Computed properties of Re2MoO9 (I4/mmm)

This crystal was modelled from W2MoO9 (P4/mmm; itself made from WO3 by substitution) by replacing W by Re, then rearranging the Mo and Re atoms into a pattern of space group I4/mmm.

Method
Structure relaxed by PBE in the program GPAW. Relaxed separately: the machine-learned potential PET-OMat-S.

Computing times, on virtual CPUs of a shared server
Method | k-points | One run
PBE (GPAW) | 5×5×5 | 13 min on 8 CPUs
r2SCAN (VASP) | 5×5×5 | not given
PET-OMat-S | n/a | under 1 s on 1 CPU
One run is the wall time to compute the 24-atom cell from scratch, at fixed geometry with those k-points, plus any analysis of its bands, orbitals and charges, which differs between methods.

The density of states is a broadened average over interpolated bands, and can be 20% or more from the value at the Fermi level itself. The k-mesh alone can make changes of about 3% in the density of states, so its trend here is hardly resolved.

Structure
data_Re2MoO9
_symmetry_space_group_name_H-M 'I4/mmm'
_symmetry_Int_Tables_number 139
_cell_length_a 5.35
_cell_length_b 5.35
_cell_length_c 22.723
_cell_angle_alpha 90
_cell_angle_beta 90
_cell_angle_gamma 90
loop_
_atom_site_label
_atom_site_fract_x
_atom_site_fract_y
_atom_site_fract_z
O1 0.2522 0.2522 0.1663
O2 0 0 0.2511
O3 0 0 0.0823
O4 0 0 0.4173
O5 0.25 0.25 0
Mo1 0 0 0.166
Re1 0 0 0.3327
Re2 0 0 0
Re3 0 0 0.5

Stability
At 0 K, PET-OMat-S finds it unstable, with imaginary vibration at the zone centre (down to 115i cm⁻¹).

Properties
Property | Method and value
Formation energy (eV/atom) | PBE gives −1.747
Volume per atom (Å³) | PBE gives 13.55, PET-OMat-S gives 13.70
Density of states within 0.4 eV of E_F (states/eV per atom) | PBE gives 0.19

It has no band gap in PBE, and the states at the Fermi level are mainly Re d and O p. Local-orbital LDA in the program SIESTA disagrees on the formation energy, giving −2.219 eV/atom.